Relaxed structures: Ir2CoZn

Films of Ir2CoZn with (110) faces were cut to different thicknesses. Each has the bulk's composition, and bare surfaces. The in-plane lattice was held at the bulk's, and all atoms relaxed.

The (110) surface of Ir2CoZn (P4mm), 3.8 Å film, spin-polarized, relaxed in PBEsol:
8
Lattice="7.1208 0 0 0 3.8078 0 0 0 14.9039" pbc="T T F"
Zn 1.749 0 6.146
Ir 3.397 1.904 6.606
Ir 5.399 0 6.653
Co 0.199 1.904 6.748
Co 0.199 0 8.156
Ir 3.397 0 8.298
Ir 5.399 1.904 8.251
Zn 1.749 1.904 8.758

The (110) surface of Ir2CoZn (P4mm), 5.7 Å film, spin-polarized, relaxed in PBEsol:
12
Lattice="7.1208 0 0 0 3.8078 0 0 0 16.8079" pbc="T T F"
Zn 1.711 0 6.339
Ir 5.465 0 6.607
Co 0.026 1.904 6.624
Ir 3.509 1.904 6.559
Co 0.071 0 8.404
Ir 3.567 0 8.404
Zn 1.72 1.904 8.404
Ir 5.453 1.904 8.404
Ir 5.465 0 10.2
Co 0.026 1.904 10.184
Ir 3.509 1.904 10.249
Zn 1.711 0 10.468

The (110) surface of Ir2CoZn (P4mm), 7.6 Å film, spin-polarized, relaxed in PBEsol:
16
Lattice="7.1208 0 0 0 3.8078 0 0 0 18.7118" pbc="T T F"
Zn 1.698 0 6.361
Ir 5.503 0 6.601
Co 0.012 1.904 6.614
Ir 3.512 1.904 6.554
Co 0.033 0 8.438
Ir 3.573 0 8.359
Zn 1.72 1.904 8.41
Ir 5.437 1.904 8.398
Zn 1.72 0 10.302
Ir 5.437 0 10.314
Co 0.033 1.904 10.274
Ir 3.573 1.904 10.353
Co 0.012 0 12.098
Ir 5.503 1.904 12.111
Ir 3.512 0 12.157
Zn 1.698 1.904 12.351
